Relaxed structures: GeSi9C4

One point defect at a time was put into GeSi9C4: C vacancy (site 4 of 4); Si vacancy (site 5 of 9). The perfect cell has 42 atoms. Its lattice was held, and the atoms relaxed.

A neutral C vacancy (site 4 of 4) in GeSi9C4 (Cm), 42-atom cell, relaxed in r2SCAN:
41
Lattice="-8.4588 -0.0015 0.0404 -2.9562 -5.092 -6.9082 2.958 -5.089 6.9096" pbc="T T T"
Si -3.626 -5.092 -4.861
Si -9.795 -5.093 -4.844
Si -7.288 -6.812 -4.14
Si -7.289 -3.373 -4.141
C -9.224 -6.788 -4.022
C -9.225 -3.397 -4.023
Si -6.471 -5.092 -2.745
Ge -4.096 -5.092 -2.606
Si -1.383 -6.72 -2.225
Si -1.384 -3.462 -2.226
C -3.257 -6.841 -1.893
C -3.258 -3.342 -1.894
Si -0.503 -8.438 -0.988
Si -0.505 -1.743 -0.989
C -7.07 -8.449 -0.869
C -7.037 -5.092 -0.94
C -7.072 -1.734 -0.87
Si -0.504 -5.091 -0.749
Si -6.323 -6.763 -0.152
Si -6.324 -3.42 -0.153
Si -3.964 -6.943 -0.128
Si -3.964 -3.239 -0.128
C -3.561 -8.532 0.953
Si -1.652 -8.339 1.033
Si -1.653 -1.842 1.032
C -3.563 -1.65 0.952
Si -3.169 -5.091 1.071
Si -0.77 -6.293 1.853
Si -0.77 -3.887 1.852
Si -6.895 -6.749 2.094
Si -6.896 -3.434 2.094
C -6.337 -5.091 2.981
Si -4.423 -5.091 3.017
Si -3.499 -6.809 4.243
Ge -1.106 -6.731 4.176
Si -3.5 -3.372 4.242
Ge -1.107 -3.449 4.175
Si 1.522 -5.09 4.757
C -0.329 -5.09 5.141
Si -3.389 -5.09 6.731
Si -1.033 -5.09 6.889

A neutral C vacancy (site 4 of 4) in GeSi9C4 (Cm), 42-atom cell, relaxed in PBEsol:
41
Lattice="-8.4965 -0.0015 -0.0149 -3.0147 -4.9994 -6.937 3.0165 -4.9964 6.9384" pbc="T T T"
Si -9.868 -5 -4.929
Si -3.678 -4.999 -4.893
Si -7.362 -6.689 -4.209
Si -7.362 -3.31 -4.209
C -9.284 -6.654 -4.09
C -9.284 -3.346 -4.09
Si -6.524 -4.999 -2.758
Ge -4.139 -4.999 -2.624
Si -1.406 -6.552 -2.246
Si -1.407 -3.445 -2.247
C -3.274 -6.709 -1.916
C -3.275 -3.288 -1.917
Si -0.515 -8.264 -0.988
C -7.103 -4.999 -0.959
Si -0.516 -1.732 -0.989
C -7.123 -8.294 -0.918
C -7.124 -1.705 -0.919
Si -0.532 -4.998 -0.653
Si -3.994 -6.804 -0.155
Si -6.353 -6.643 -0.199
Si -6.353 -3.355 -0.2
Si -3.995 -3.193 -0.156
C -3.587 -8.379 0.934
C -3.588 -1.617 0.933
Si -1.681 -8.183 1.022
Si -3.113 -4.998 1.028
Si -1.682 -1.813 1.022
Si -0.739 -6.189 1.845
Si -0.739 -3.807 1.845
Si -6.902 -6.644 2.059
Si -6.902 -3.353 2.058
C -6.344 -4.999 2.938
Si -4.427 -4.998 2.945
Si -3.47 -6.684 4.23
Ge -1.059 -6.617 4.174
Ge -1.06 -3.378 4.173
Si -3.471 -3.312 4.229
Si 1.563 -4.997 4.764
C -0.288 -4.997 5.144
Si -3.367 -4.998 6.694
Si -1.004 -4.997 6.887

A neutral Si vacancy (site 5 of 9) in GeSi9C4 (Cm), 42-atom cell, relaxed in r2SCAN (doubtful: the result may have an error that comes from the set-up or the analysis):
41
Lattice="-8.4588 -0.0015 0.0404 -2.9562 -5.092 -6.9082 2.958 -5.089 6.9096" pbc="T T T"
Si -7.057 -5.093 -6.8
Si -9.856 -5.093 -4.773
Si -3.691 -5.092 -4.767
Si -7.319 -6.807 -4.097
Si -7.32 -3.378 -4.098
C -9.246 -6.815 -3.996
C -9.247 -3.37 -3.996
Si -6.462 -5.092 -2.712
Ge -4.087 -5.092 -2.513
Si -1.412 -6.966 -2.192
Si -1.413 -3.216 -2.193
C -3.286 -6.836 -1.759
C -3.287 -3.347 -1.759
Si -0.611 -8.929 -1.096
Si -0.548 -5.091 -1.058
Si -0.612 -1.253 -1.097
C -7.137 -8.563 -0.958
C -7.139 -1.62 -0.959
C -7.12 -5.092 -0.936
Si -6.438 -6.827 -0.211
Si -6.438 -3.356 -0.211
Si -4.056 -6.803 -0.023
Si -4.057 -3.38 -0.023
C -3.562 -5.091 0.895
C -3.63 -8.478 1.012
Si -1.696 -8.507 0.985
Si -1.662 -5.091 0.966
C -3.631 -1.704 1.011
Si -1.697 -1.674 0.984
Si -0.682 -6.788 2.061
Si -6.842 -6.741 2.061
Si -6.843 -3.442 2.061
Si -0.682 -3.393 2.061
C -6.149 -5.091 2.603
Si -4.325 -5.091 2.665
Si -3.534 -6.748 4.159
Si -3.535 -3.433 4.159
Ge -1.157 -6.75 4.342
Ge -1.158 -3.43 4.342
C -0.654 -5.09 5.267
Si -3.486 -5.09 6.774

A neutral Si vacancy (site 5 of 9) in GeSi9C4 (Cm), 42-atom cell, relaxed in PBEsol (doubtful: the result may have an error that comes from the set-up or the analysis):
41
Lattice="-8.4965 -0.0015 -0.0149 -3.0147 -4.9994 -6.937 3.0165 -4.9964 6.9384" pbc="T T T"
Si -7.164 -5 -6.901
Si -9.933 -5 -4.86
Si -3.741 -4.999 -4.788
Si -7.399 -6.703 -4.173
Si -7.4 -3.296 -4.173
C -9.316 -6.691 -4.064
C -9.317 -3.309 -4.065
Si -6.498 -4.999 -2.737
Ge -4.122 -4.999 -2.526
Si -1.433 -6.842 -2.214
Si -1.434 -3.155 -2.215
C -3.299 -6.702 -1.781
C -3.3 -3.295 -1.781
Si -0.646 -8.787 -1.133
Si -0.556 -4.998 -1.066
Si -0.647 -1.209 -1.134
C -7.226 -8.398 -1.003
C -7.171 -4.999 -0.975
C -7.227 -1.601 -1.004
Si -6.477 -6.712 -0.267
Si -6.478 -3.286 -0.268
Si -4.091 -6.677 -0.056
Si -4.091 -3.32 -0.056
Si -1.742 -8.351 0.933
C -3.584 -4.998 0.875
Si -1.69 -4.998 0.941
Si -1.743 -1.645 0.932
C -3.664 -8.318 0.984
C -3.665 -1.679 0.983
Si -6.852 -6.623 2.008
Si -6.853 -3.375 2.008
Si -0.667 -6.676 2.09
Si -0.668 -3.32 2.089
C -6.164 -4.999 2.608
Si -4.355 -4.998 2.626
Si -3.475 -6.61 4.19
Si -3.476 -3.386 4.189
Ge -1.081 -6.595 4.384
Ge -1.081 -3.4 4.384
C -0.385 -4.997 5.303
Si -3.461 -4.998 6.757
